Relaxed structures: MgCdS2

In MgCdS2, every Cd atom was replaced by Zn or Hg. Each began in the structure of MgCdS2, and the atoms and the lattice relaxed within its symmetry.

MgCdS2 (I41/amd), relaxed in r2SCAN (VASP):
{"group": "I4_1/amd", "origin": 2, "cell": {"a": 5.337, "c": 10.708}, "sites": [["Cd", "4a", 0, 0.25, 0.875], ["Mg", "4b", 0, 0.25, 0.375], ["S", "8e", 0, 0.25, 0.1333]]}

MgCdS2 (I41/amd), relaxed in PBEsol (Quantum ESPRESSO):
{"group": "I4_1/amd", "origin": 2, "cell": {"a": 5.302, "c": 10.641}, "sites": [["Cd", "4a", 0, 0.25, 0.875], ["Mg", "4b", 0, 0.25, 0.375], ["S", "8e", 0, 0.25, 0.1318]]}

MgZnS2 (I41/amd), unstable to distortion according to a learned potential, relaxed in r2SCAN (VASP):
{"group": "I4_1/amd", "origin": 2, "cell": {"a": 5.144, "c": 10.212}, "sites": [["Mg", "4b", 0, 0.25, 0.375], ["S", "8e", 0, 0.25, 0.1202], ["Zn", "4a", 0, 0.25, 0.875]]}

MgZnS2 (I41/amd), unstable to distortion according to a learned potential, relaxed in PBEsol (Quantum ESPRESSO):
{"group": "I4_1/amd", "origin": 2, "cell": {"a": 5.115, "c": 10.147}, "sites": [["Mg", "4b", 0, 0.25, 0.375], ["S", "8e", 0, 0.25, 0.1189], ["Zn", "4a", 0, 0.25, 0.875]]}

MgHgS2 (I41/amd), unstable to distortion according to a learned potential, relaxed in PBEsol (Quantum ESPRESSO):
{"group": "I4_1/amd", "origin": 2, "cell": {"a": 5.245, "c": 11.175}, "sites": [["Hg", "4a", 0, 0.25, 0.875], ["Mg", "4b", 0, 0.25, 0.375], ["S", "8e", 0, 0.25, 0.1405]]}

MgHgS2 (I41/amd), held on the lattice of MgCdS2, relaxed in r2SCAN (VASP):
{"group": "I4_1/amd", "origin": 2, "cell": {"a": 5.337, "c": 10.709}, "sites": [["Hg", "4a", 0, 0.25, 0.875], ["Mg", "4b", 0, 0.25, 0.375], ["S", "8e", 0, 0.25, 0.1386]]}

MgHgS2 (I41/amd), held on the lattice of MgCdS2, relaxed in PBEsol (Quantum ESPRESSO):
{"group": "I4_1/amd", "origin": 2, "cell": {"a": 5.302, "c": 10.641}, "sites": [["Hg", "4a", 0, 0.25, 0.875], ["Mg", "4b", 0, 0.25, 0.375], ["S", "8e", 0, 0.25, 0.1369]]}
